Relaxed structures: W2P3

One point defect at a time was put into W2P3: P vacancy (site 1 of 3); O interstitial. The perfect cell has 30 atoms. Its lattice was held, and the atoms relaxed.

A neutral P vacancy (site 1 of 3) in W2P3 (C2/m), 30-atom cell, relaxed in r2SCAN:
29
Lattice="6.3609 4.8265 -0.0092 -6.3609 4.8265 0.0092 1.0937 -4.8265 7.6007" pbc="T T T"
P 0.63 1.633 0.921
W 2.567 3.218 0.913
P 0.63 4.802 0.921
P 0.579 8.044 0.939
W -3.885 4.82 1.002
W 2.476 6.442 0.993
P -2.105 3.218 1.388
P 4.249 4.86 1.432
P -2.112 6.402 1.441
W -0.041 3.218 2.744
W -0.065 0.022 2.782
W -0.065 6.413 2.782
P 2.34 3.218 3.432
P 2.354 -0.04 3.499
P -4.006 1.649 3.509
P 5.085 3.218 4.11
P -1.25 1.665 4.153
P -1.25 4.771 4.153
W 1.061 -1.609 4.792
W 1.17 1.596 4.827
W 1.17 4.839 4.827
P -3.136 0.052 6.193
P 3.225 1.557 6.183
W -1.426 -1.609 6.625
W 4.985 0.007 6.633
W -1.376 1.602 6.643
P 0.49 3.218 6.627
P 0.467 -3.227 6.675
P 0.467 0.009 6.675

A neutral P vacancy (site 1 of 3) in W2P3 (C2/m), 30-atom cell, relaxed in PBEsol:
29
Lattice="6.3018 4.7515 0.0127 -6.3018 4.7515 -0.0127 1.1097 -4.7515 7.5808" pbc="T T T"
P 0.616 1.609 0.915
W 2.543 3.168 0.929
P 0.616 4.726 0.915
P 0.572 7.919 0.94
W -3.848 4.751 0.99
W 2.454 6.336 1.003
P -2.057 3.168 1.38
P -2.061 6.3 1.437
P 4.241 4.786 1.45
W -0.027 3.168 2.726
W -0.042 0.023 2.767
W -0.042 6.312 2.767
P 2.373 3.168 3.423
P 2.403 -0.04 3.49
P -3.899 1.624 3.477
P -1.278 1.643 4.14
P 5.014 3.168 4.123
P -1.278 4.693 4.14
W 1.072 -1.584 4.797
W 1.167 1.573 4.826
W 1.167 4.762 4.826
P -3.112 0.049 6.153
P 3.189 1.535 6.166
W -1.392 -1.584 6.59
W 4.95 -0.007 6.624
W -1.352 1.591 6.611
P 0.513 3.168 6.611
P 0.485 -3.175 6.653
P 0.485 0.008 6.653

A neutral O interstitial in W2P3 (C2/m), 30-atom cell, relaxed in r2SCAN:
31
Lattice="6.3609 4.8265 -0.0092 -6.3609 4.8265 0.0092 1.0937 -4.8265 7.6007" pbc="T T T"
P 0.657 1.683 0.94
P 0.665 4.972 0.852
P 0.644 8.065 0.874
W 2.524 3.32 0.96
W -3.832 4.852 0.975
W 2.581 6.497 0.981
P 4.324 4.861 1.332
P -2.043 3.329 1.366
P -2.126 6.522 1.424
W 0.067 3.51 2.642
W 0.06 -0.085 2.666
W -0.075 6.533 2.693
P 2.434 0.04 3.464
P -3.938 1.669 3.469
O -0.622 1.742 3.463
P 2.424 3.293 3.451
P 5.119 3.287 4.126
P -1.254 4.91 4.086
P -1.928 1.276 4.415
W 1.182 -1.543 4.821
W 1.203 1.668 4.768
W 1.166 4.848 4.818
P 3.232 -1.511 6.193
P -3.175 -0.056 6.244
P 3.23 1.657 6.152
P 0.548 -3.166 6.64
W -1.349 -1.59 6.595
P 0.522 0.082 6.592
W 5.003 0.083 6.558
W -1.378 1.623 6.612
P 0.495 3.242 6.596

A neutral O interstitial in W2P3 (C2/m), 30-atom cell, relaxed in PBEsol:
31
Lattice="6.3018 4.7515 0.0127 -6.3018 4.7515 -0.0127 1.1097 -4.7515 7.5808" pbc="T T T"
P 0.65 4.912 0.848
P 0.659 1.66 0.946
P 0.64 7.919 0.85
W 2.497 3.29 0.974
W -3.793 4.765 0.971
W 2.57 6.396 0.988
P 4.33 4.783 1.347
P -1.979 3.277 1.361
P -2.091 6.422 1.418
W 0.099 -0.089 2.643
W 0.086 3.446 2.643
W -0.069 6.436 2.681
P -3.884 1.648 3.421
P 2.502 0.03 3.467
O -0.604 1.694 3.46
P 2.482 3.257 3.45
P 5.009 3.268 4.129
P -1.288 4.835 4.073
P -1.926 1.187 4.403
W 1.207 1.645 4.733
W 1.178 -1.518 4.822
W 1.165 4.79 4.818
P 3.2 1.636 6.131
P 3.194 -1.488 6.174
P -3.165 -0.057 6.223
P 0.574 -3.115 6.63
W -1.309 -1.559 6.564
P 0.539 0.091 6.574
W 4.978 0.082 6.55
W -1.356 1.61 6.589
P 0.512 3.186 6.574
